Relaxed structures: Sn2TiGeS4Se4

In Sn2TiGeS4Se4, every Ti atom was replaced by Si or Zr. Each began in the structure of Sn2TiGeS4Se4, and the atoms and the lattice relaxed within its symmetry.

Sn2TiGeS4Se4 (C2), relaxed in LDA (VASP) (doubtful: it relaxed to a cell whose proportions differ from the given one's by over 8%):
{"group": "C2", "cell": {"a": 7.809, "b": 10.128, "c": 7.68, "beta": 90.69}, "sites": [["Ge", "2b", 0, 0.5013, 0.5], ["S", "4c", 0.2413, 0.6163, 0.4847], ["S", "4c", 0.2497, 0.6192, 0.0115], ["Se", "4c", 0.0252, 0.3738, 0.7556], ["Se", "4c", 0.027, 0.8858, 0.2614], ["Sn", "4c", 0.2439, 0.7491, 0.7475], ["Ti", "2a", 0, 0.0103, 0]]}

Sn2ZrGeS4Se4 (C2), relaxed in LDA (VASP) (doubtful: it relaxed to a cell whose proportions differ from the given one's by over 8%):
{"group": "C2", "cell": {"a": 7.885, "b": 10.232, "c": 7.851, "beta": 90.76}, "sites": [["Ge", "2b", 0, 0.496, 0.5], ["S", "4c", 0.2361, 0.6291, 0.0035], ["S", "4c", 0.2381, 0.6111, 0.4873], ["Se", "4c", 0.0188, 0.3687, 0.7503], ["Se", "4c", 0.0268, 0.8875, 0.2763], ["Sn", "4c", 0.2367, 0.7488, 0.739], ["Zr", "2a", 0, 0.0135, 0]]}

Sn2ZrGeS4Se4 (C2), held on the lattice of Sn2TiGeS4Se4, relaxed in r2SCAN (VASP):
{"group": "C2", "cell": {"a": 8.336, "b": 10.005, "c": 8.234, "beta": 91.36}, "sites": [["Ge", "2b", 0, 0.4968, 0.5], ["S", "4c", 0.229, 0.6102, 0.4957], ["S", "4c", 0.2478, 0.6304, 0.9921], ["Se", "4c", 0.0076, 0.3702, 0.742], ["Se", "4c", 0.0153, 0.8854, 0.2686], ["Sn", "4c", 0.2386, 0.7496, 0.7371], ["Zr", "2a", 0, 0.0118, 0]]}

Sn2ZrGeS4Se4 (C2), held on the lattice of Sn2TiGeS4Se4, relaxed in PBEsol (Quantum ESPRESSO):
{"group": "C2", "cell": {"a": 8.091, "b": 10.018, "c": 7.978, "beta": 91.23}, "sites": [["Ge", "2b", 0, 0.4952, 0.5], ["S", "4c", 0.2349, 0.6102, 0.4893], ["S", "4c", 0.239, 0.6285, 0.0009], ["Se", "4c", 0.0156, 0.3679, 0.7496], ["Se", "4c", 0.0238, 0.8886, 0.2755], ["Sn", "4c", 0.2367, 0.7499, 0.7388], ["Zr", "2a", 0, 0.0144, 0]]}
